Relaxed structures: Mg3Pt3Zn2

Biaxial strain was applied to Mg3Pt3Zn2 in the (001) plane. Positive strain is tensile. Indices refer to the conventional cell of the ordered crystal (Immm). The atoms and the rest of the lattice relaxed, so that the only stress is the imposed one.

Mg3Pt3Zn2 (Immm), relaxed in PBEsol (VASP):
{"group": "Immm", "cell": {"a": 3.657, "b": 4.039, "c": 16.294}, "sites": [["Mg", "2a", 0, 0, 0], ["Mg", "4j", 0, 0.5, 0.1246], ["Pt", "2c", 0, 0, 0.5], ["Pt", "4j", 0, 0.5, 0.3665], ["Zn", "4i", 0, 0, 0.2507]]}

Mg3Pt3Zn2 (Immm), +0.5% biaxial strain in the (001) plane, relaxed in r2SCAN (VASP):
{"group": "Immm", "cell": {"a": 3.651, "b": 4.079, "c": 16.376}, "sites": [["Mg", "2a", 0, 0, 0], ["Mg", "4j", 0, 0.5, 0.124], ["Pt", "2c", 0, 0, 0.5], ["Pt", "4j", 0, 0.5, 0.3662], ["Zn", "4i", 0, 0, 0.2506]]}

Mg3Pt3Zn2 (Immm), +0.5% biaxial strain in the (001) plane, relaxed in PBEsol (VASP):
{"group": "Immm", "cell": {"a": 3.675, "b": 4.059, "c": 16.199}, "sites": [["Mg", "2a", 0, 0, 0], ["Mg", "4j", 0, 0.5, 0.1247], ["Pt", "2c", 0, 0, 0.5], ["Pt", "4j", 0, 0.5, 0.3664], ["Zn", "4i", 0, 0, 0.2507]]}

Mg3Pt3Zn2 (Immm), +1% biaxial strain in the (001) plane, relaxed in r2SCAN (VASP):
{"group": "Immm", "cell": {"a": 3.669, "b": 4.1, "c": 16.281}, "sites": [["Mg", "2a", 0, 0, 0], ["Mg", "4j", 0, 0.5, 0.1241], ["Pt", "2c", 0, 0, 0.5], ["Pt", "4j", 0, 0.5, 0.3661], ["Zn", "4i", 0, 0, 0.2506]]}

Mg3Pt3Zn2 (Immm), +1% biaxial strain in the (001) plane, relaxed in PBEsol (VASP):
{"group": "Immm", "cell": {"a": 3.693, "b": 4.08, "c": 16.101}, "sites": [["Mg", "2a", 0, 0, 0], ["Mg", "4j", 0, 0.5, 0.1248], ["Pt", "2c", 0, 0, 0.5], ["Pt", "4j", 0, 0.5, 0.3663], ["Zn", "4i", 0, 0, 0.2507]]}

Mg3Pt3Zn2 (Immm), +1.5% biaxial strain in the (001) plane, relaxed in r2SCAN (VASP):
{"group": "Immm", "cell": {"a": 3.688, "b": 4.12, "c": 16.18}, "sites": [["Mg", "2a", 0, 0, 0], ["Mg", "4j", 0, 0.5, 0.1241], ["Pt", "2c", 0, 0, 0.5], ["Pt", "4j", 0, 0.5, 0.366], ["Zn", "4i", 0, 0, 0.2507]]}

Mg3Pt3Zn2 (Immm), +1.5% biaxial strain in the (001) plane, relaxed in PBEsol (VASP):
{"group": "Immm", "cell": {"a": 3.712, "b": 4.1, "c": 16.011}, "sites": [["Mg", "2a", 0, 0, 0], ["Mg", "4j", 0, 0.5, 0.1249], ["Pt", "2c", 0, 0, 0.5], ["Pt", "4j", 0, 0.5, 0.3662], ["Zn", "4i", 0, 0, 0.2507]]}

Mg3Pt3Zn2 (Immm), +1.5% biaxial strain in the (001) plane, other dimensions held, relaxed in r2SCAN (VASP):
{"group": "Immm", "cell": {"a": 3.688, "b": 4.12, "c": 16.464}, "sites": [["Mg", "2a", 0, 0, 0], ["Mg", "4j", 0, 0.5, 0.1236], ["Pt", "2c", 0, 0, 0.5], ["Pt", "4j", 0, 0.5, 0.3657], ["Zn", "4i", 0, 0, 0.2503]]}

Mg3Pt3Zn2 (Immm), +1.5% biaxial strain in the (001) plane, other dimensions held, relaxed in PBEsol (VASP):
{"group": "Immm", "cell": {"a": 3.712, "b": 4.1, "c": 16.294}, "sites": [["Mg", "2a", 0, 0, 0], ["Mg", "4j", 0, 0.5, 0.1244], ["Pt", "2c", 0, 0, 0.5], ["Pt", "4j", 0, 0.5, 0.366], ["Zn", "4i", 0, 0, 0.2505]]}
